Relaxed structures: Pb2ZrTiO6

Biaxial strain was applied to Pb2ZrTiO6 in the (0001) plane. Positive strain is tensile. The atoms and the rest of the lattice relaxed, so that the only stress is the imposed one.

Pb2ZrTiO6 (R3m), -1% biaxial strain in the (0001) plane, relaxed in r2SCAN:
{"group": "R3m", "cell": {"a": 5.677, "c": 14.349}, "sites": [["O", "9b", 0.0005, 0.5003, 0.7563], ["O", "9b", 0.0201, 0.5101, 0.2507], ["Pb", "3a", 0, 0, 0.2191], ["Pb", "3a", 0, 0, 0.7173], ["Ti", "3a", 0, 0, 0.4875], ["Zr", "3a", 0, 0, 0.9874]]}

Pb2ZrTiO6 (R3m), -1% biaxial strain in the (0001) plane, relaxed in PBE:
{"group": "R3m", "cell": {"a": 5.719, "c": 14.495}, "sites": [["O", "9b", 0.0184, 0.5092, 0.2509], ["O", "9b", 0.167, 0.3339, 0.0895], ["Pb", "3a", 0, 0, 0.2194], ["Pb", "3a", 0, 0, 0.7172], ["Ti", "3a", 0, 0, 0.487], ["Zr", "3a", 0, 0, 0.9873]]}

Pb2ZrTiO6 (R3m), -0.5% biaxial strain in the (0001) plane, relaxed in r2SCAN:
{"group": "R3m", "cell": {"a": 5.706, "c": 14.297}, "sites": [["O", "9b", 0.1668, 0.3336, 0.577], ["O", "9b", 0.1768, 0.3535, 0.0824], ["Pb", "3a", 0, 0, 0.283], ["Pb", "3a", 0, 0, 0.7809], ["Ti", "3a", 0, 0, 0.5128], ["Zr", "3a", 0, 0, 0.0128]]}

Pb2ZrTiO6 (R3m), -0.5% biaxial strain in the (0001) plane, relaxed in PBE:
{"group": "R3m", "cell": {"a": 5.748, "c": 14.444}, "sites": [["O", "9b", 0.0009, 0.5005, 0.2437], ["O", "9b", 0.1759, 0.3518, 0.0822], ["Pb", "3a", 0, 0, 0.2831], ["Pb", "3a", 0, 0, 0.7806], ["Ti", "3a", 0, 0, 0.5133], ["Zr", "3a", 0, 0, 0.0129]]}

Pb2ZrTiO6 (R3m), +0.5% biaxial strain in the (0001) plane, relaxed in r2SCAN:
{"group": "R3m", "cell": {"a": 5.763, "c": 14.197}, "sites": [["O", "9b", 0.0003, 0.5001, 0.2436], ["O", "9b", 0.1768, 0.3536, 0.0819], ["Pb", "3a", 0, 0, 0.2837], ["Pb", "3a", 0, 0, 0.7809], ["Ti", "3a", 0, 0, 0.5134], ["Zr", "3a", 0, 0, 0.0133]]}

Pb2ZrTiO6 (R3m), +0.5% biaxial strain in the (0001) plane, relaxed in PBE:
{"group": "R3m", "cell": {"a": 5.805, "c": 14.349}, "sites": [["O", "9b", 0.0016, 0.5008, 0.2436], ["O", "9b", 0.1758, 0.3516, 0.0817], ["Pb", "3a", 0, 0, 0.2839], ["Pb", "3a", 0, 0, 0.7807], ["Ti", "3a", 0, 0, 0.514], ["Zr", "3a", 0, 0, 0.0133]]}

Pb2ZrTiO6 (R3m), +1% biaxial strain in the (0001) plane, relaxed in r2SCAN:
{"group": "R3m", "cell": {"a": 5.792, "c": 14.15}, "sites": [["O", "9b", 0.0203, 0.5101, 0.2517], ["O", "9b", 0.167, 0.3339, 0.0898], ["Pb", "3a", 0, 0, 0.219], ["Pb", "3a", 0, 0, 0.7159], ["Ti", "3a", 0, 0, 0.4862], ["Zr", "3a", 0, 0, 0.9864]]}

Pb2ZrTiO6 (R3m), +1% biaxial strain in the (0001) plane, relaxed in PBE:
{"group": "R3m", "cell": {"a": 5.834, "c": 14.305}, "sites": [["O", "9b", 0.0181, 0.5091, 0.2519], ["O", "9b", 0.1677, 0.3353, 0.0898], ["Pb", "3a", 0, 0, 0.2192], ["Pb", "3a", 0, 0, 0.7157], ["Ti", "3a", 0, 0, 0.4857], ["Zr", "3a", 0, 0, 0.9864]]}

Pb2ZrTiO6 (R3m), +1% biaxial strain in the (0001) plane, other dimensions held, relaxed in r2SCAN:
{"group": "R3m", "cell": {"a": 5.792, "c": 14.245}, "sites": [["O", "9b", 0.0007, 0.5004, 0.2432], ["O", "9b", 0.1766, 0.3532, 0.0814], ["Pb", "3a", 0, 0, 0.285], ["Pb", "3a", 0, 0, 0.7819], ["Ti", "3a", 0, 0, 0.5138], ["Zr", "3a", 0, 0, 0.0136]]}

Pb2ZrTiO6 (R3m), +1% biaxial strain in the (0001) plane, other dimensions held, relaxed in PBE:
{"group": "R3m", "cell": {"a": 5.834, "c": 14.396}, "sites": [["O", "9b", 0.0177, 0.5089, 0.2522], ["O", "9b", 0.1677, 0.3355, 0.0902], ["Pb", "3a", 0, 0, 0.2183], ["Pb", "3a", 0, 0, 0.7148], ["Ti", "3a", 0, 0, 0.4855], ["Zr", "3a", 0, 0, 0.9864]]}
